Relaxed structures: C4H4O2

Hydrostatic pressure was applied to C4H4O2. The atoms and the lattice relaxed at each pressure.

C4H4O2 (P-1), relaxed in HSE06+D3 (VASP):
{"group": "P-1", "cell": {"a": 4.958, "b": 6.911, "c": 7.032, "alpha": 112.65, "beta": 97.87, "gamma": 107.2}, "sites": [["C", "2i", 0.1197, 0.7718, 0.8978], ["C", "2i", 0.1641, 0.4061, 0.186], ["C", "2i", 0.3127, 0.259, 0.644], ["C", "2i", 0.402, 0.559, 0.2621], ["H", "2i", 0.1558, 0.3096, 0.5691], ["H", "2i", 0.2306, 0.2165, 0.7647], ["H", "2i", 0.3215, 0.1084, 0.5189], ["H", "2i", 0.4557, 0.9063, 0.8175], ["O", "2i", 0.2281, 0.9025, 0.0916], ["O", "2i", 0.2519, 0.7823, 0.751]]}

C4H4O2 (P-1), relaxed in rVV10 (our DFT code):
{"group": "P-1", "cell": {"a": 4.902, "b": 6.766, "c": 6.93, "alpha": 113.02, "beta": 97.82, "gamma": 105.76}, "sites": [["C", "2i", 0.1135, 0.77, 0.8987], ["C", "2i", 0.1703, 0.4073, 0.1851], ["C", "2i", 0.3059, 0.2547, 0.6416], ["C", "2i", 0.4091, 0.562, 0.2624], ["H", "2i", 0.1463, 0.3078, 0.5651], ["H", "2i", 0.2208, 0.2112, 0.764], ["H", "2i", 0.3174, 0.0999, 0.5131], ["H", "2i", 0.453, 0.9027, 0.8146], ["O", "2i", 0.2237, 0.904, 0.0971], ["O", "2i", 0.2477, 0.7777, 0.7456]]}

C4H4O2 (P-1), relaxed in r2SCAN+D3(BJ) (our DFT code):
{"group": "P-1", "cell": {"a": 4.89, "b": 6.741, "c": 6.933, "alpha": 112.58, "beta": 97.76, "gamma": 106.14}, "sites": [["C", "2i", 0.117, 0.7722, 0.8983], ["C", "2i", 0.1674, 0.4052, 0.1852], ["C", "2i", 0.309, 0.258, 0.6437], ["C", "2i", 0.406, 0.5594, 0.2615], ["H", "2i", 0.1509, 0.312, 0.5688], ["H", "2i", 0.2244, 0.2135, 0.7651], ["H", "2i", 0.3198, 0.1047, 0.5164], ["H", "2i", 0.4564, 0.9055, 0.8176], ["O", "2i", 0.2249, 0.9042, 0.0939], ["O", "2i", 0.2518, 0.7813, 0.7486]]}

C4H4O2 (P-1), at 1 GPa, relaxed in HSE06+D3 (VASP):
{"group": "P-1", "cell": {"a": 4.847, "b": 6.679, "c": 6.875, "alpha": 113.64, "beta": 97.69, "gamma": 105.67}, "sites": [["C", "2i", 0.1181, 0.7708, 0.8972], ["C", "2i", 0.1674, 0.409, 0.1869], ["C", "2i", 0.307, 0.2504, 0.6405], ["C", "2i", 0.4065, 0.5645, 0.264], ["H", "2i", 0.1482, 0.3018, 0.5607], ["H", "2i", 0.2217, 0.2123, 0.7653], ["H", "2i", 0.3194, 0.0919, 0.5144], ["H", "2i", 0.4566, 0.9047, 0.813], ["O", "2i", 0.2285, 0.905, 0.0967], ["O", "2i", 0.2501, 0.7796, 0.7455]]}

C4H4O2 (P-1), at 1 GPa, relaxed in rVV10 (our DFT code):
{"group": "P-1", "cell": {"a": 4.828, "b": 6.563, "c": 6.764, "alpha": 113.14, "beta": 98.13, "gamma": 104.63}, "sites": [["C", "2i", 0.1135, 0.7681, 0.8985], ["C", "2i", 0.1711, 0.4111, 0.185], ["C", "2i", 0.3029, 0.2469, 0.64], ["C", "2i", 0.411, 0.5678, 0.2632], ["H", "2i", 0.1408, 0.3024, 0.5611], ["H", "2i", 0.2177, 0.2048, 0.7664], ["H", "2i", 0.315, 0.0866, 0.5092], ["H", "2i", 0.4549, 0.8995, 0.8108], ["O", "2i", 0.2245, 0.9069, 0.1014], ["O", "2i", 0.248, 0.7727, 0.7409]]}

C4H4O2 (P-1), at 1 GPa, relaxed in r2SCAN+D3(BJ) (our DFT code):
{"group": "P-1", "cell": {"a": 4.806, "b": 6.526, "c": 6.753, "alpha": 112.84, "beta": 97.9, "gamma": 104.97}, "sites": [["C", "2i", 0.1166, 0.7701, 0.8982], ["C", "2i", 0.1689, 0.4095, 0.1851], ["C", "2i", 0.3047, 0.2494, 0.641], ["C", "2i", 0.4089, 0.5658, 0.2628], ["H", "2i", 0.1453, 0.3056, 0.5618], ["H", "2i", 0.2175, 0.2075, 0.7665], ["H", "2i", 0.3172, 0.0896, 0.5122], ["H", "2i", "11/24", 0.9025, 0.8133], ["O", "2i", 0.2253, 0.9069, 0.0988], ["O", "2i", 0.2518, 0.7764, 0.7436]]}

C4H4O2 (P-1), at 2 GPa, relaxed in HSE06+D3 (VASP):
{"group": "P-1", "cell": {"a": 4.798, "b": 6.523, "c": 6.73, "alpha": 113.61, "beta": 97.91, "gamma": 104.97}, "sites": [["C", "2i", 0.1178, 0.7697, 0.898], ["C", "2i", 0.1688, 0.4113, 0.1855], ["C", "2i", 0.3032, 0.2455, 0.6399], ["C", "2i", 0.4091, 0.5682, 0.2634], ["H", "2i", 0.144, 0.2989, 0.5573], ["H", "2i", 0.2164, 0.2088, 0.7678], ["H", "2i", 0.3159, 0.0826, 0.5123], ["H", "2i", 0.4579, 0.9015, 0.8099], ["O", "2i", 0.2291, 0.9084, 0.1009], ["O", "2i", 0.2499, 0.775, 0.7422]]}

C4H4O2 (P-1), at 2 GPa, relaxed in rVV10 (our DFT code):
{"group": "P-1", "cell": {"a": 4.777, "b": 6.429, "c": 6.655, "alpha": 113.19, "beta": 98.26, "gamma": 103.92}, "sites": [["C", "2i", 0.1136, 0.7672, 0.8982], ["C", "2i", 0.1718, 0.4131, 0.1851], ["C", "2i", 0.3001, 0.2425, 0.6391], ["C", "2i", 0.4128, 0.571, 0.2638], ["H", "2i", 0.137, 0.2997, 0.5578], ["H", "2i", 0.2138, 0.202, 0.7682], ["H", "2i", 0.3129, 0.0781, 0.5074], ["H", "2i", 0.457, 0.898, 0.8083], ["O", "2i", 0.2249, 0.909, 0.104], ["O", "2i", 0.2487, 0.77, 0.7378]]}

C4H4O2 (P-1), at 2 GPa, relaxed in r2SCAN+D3(BJ) (our DFT code):
{"group": "P-1", "cell": {"a": 4.753, "b": 6.384, "c": 6.65, "alpha": 113.24, "beta": 98.05, "gamma": 104.15}, "sites": [["C", "2i", 0.1162, 0.7686, 0.8979], ["C", "2i", 0.1702, 0.4125, 0.1851], ["C", "2i", 0.3009, 0.2432, 0.6395], ["C", "2i", 0.4115, 0.5704, 0.2634], ["H", "2i", 0.141, 0.3004, 0.5569], ["H", "2i", 0.2121, 0.2045, 0.7679], ["H", "2i", 0.3138, 0.0779, 0.5102], ["H", "2i", 0.4591, 0.8999, 0.8103], ["O", "2i", 0.2265, 0.9096, 0.102], ["O", "2i", 0.2509, 0.7723, 0.74]]}

C4H4O2 (P-1), at 4 GPa, relaxed in HSE06+D3 (VASP):
{"group": "P-1", "cell": {"a": 4.714, "b": 6.306, "c": 6.552, "alpha": 113.68, "beta": 98.39, "gamma": 103.7}, "sites": [["C", "2i", 0.1177, 0.7681, 0.8977], ["C", "2i", 0.1701, 0.4148, 0.1853], ["C", "2i", 0.2979, 0.2389, 0.639], ["C", "2i", 0.4124, 0.5733, 0.2639], ["H", "2i", 0.1363, 0.2953, 0.5532], ["H", "2i", 0.2111, 0.205, 0.7717], ["H", "2i", 0.3103, 0.0694, 0.5093], ["H", "2i", 0.4611, 0.898, 0.8061], ["O", "2i", 0.2298, 0.9128, 0.1057], ["O", "2i", 0.2505, 0.7694, 0.7374]]}

C4H4O2 (P-1), at 4 GPa, relaxed in rVV10 (our DFT code):
{"group": "P-1", "cell": {"a": 4.706, "b": 6.246, "c": 6.485, "alpha": 113.09, "beta": 98.42, "gamma": 103.04}, "sites": [["C", "2i", 0.1137, 0.766, 0.8978], ["C", "2i", 0.173, 0.4155, 0.1844], ["C", "2i", 0.2959, 0.2371, 0.6387], ["C", "2i", 0.4157, 0.5748, 0.2635], ["H", "2i", 0.1312, 0.2965, 0.5541], ["H", "2i", 0.2082, 0.1984, 0.7719], ["H", "2i", 0.3096, 0.0676, 0.5056], ["H", "2i", 0.4605, 0.8957, 0.8047], ["O", "2i", 0.2256, 0.9124, 0.108], ["O", "2i", 0.25, 0.7657, 0.7332]]}

C4H4O2 (P-1), at 4 GPa, relaxed in r2SCAN+D3(BJ) (our DFT code):
{"group": "P-1", "cell": {"a": 4.684, "b": 6.197, "c": 6.476, "alpha": 113.22, "beta": 98.44, "gamma": 103.18}, "sites": [["C", "2i", 0.1164, 0.7669, 0.8976], ["C", "2i", 0.1713, 0.416, 0.1847], ["C", "2i", 0.2963, 0.2362, 0.6388], ["C", "2i", 0.4144, 0.5755, 0.2638], ["H", "2i", 0.1341, 0.2957, 0.553], ["H", "2i", 0.2077, 0.1999, 0.7719], ["H", "2i", 0.309, 0.0651, 0.5076], ["H", "2i", 0.4622, 0.8962, 0.8064], ["O", "2i", 0.2274, 0.9138, 0.1063], ["O", "2i", 0.2516, 0.7663, 0.735]]}
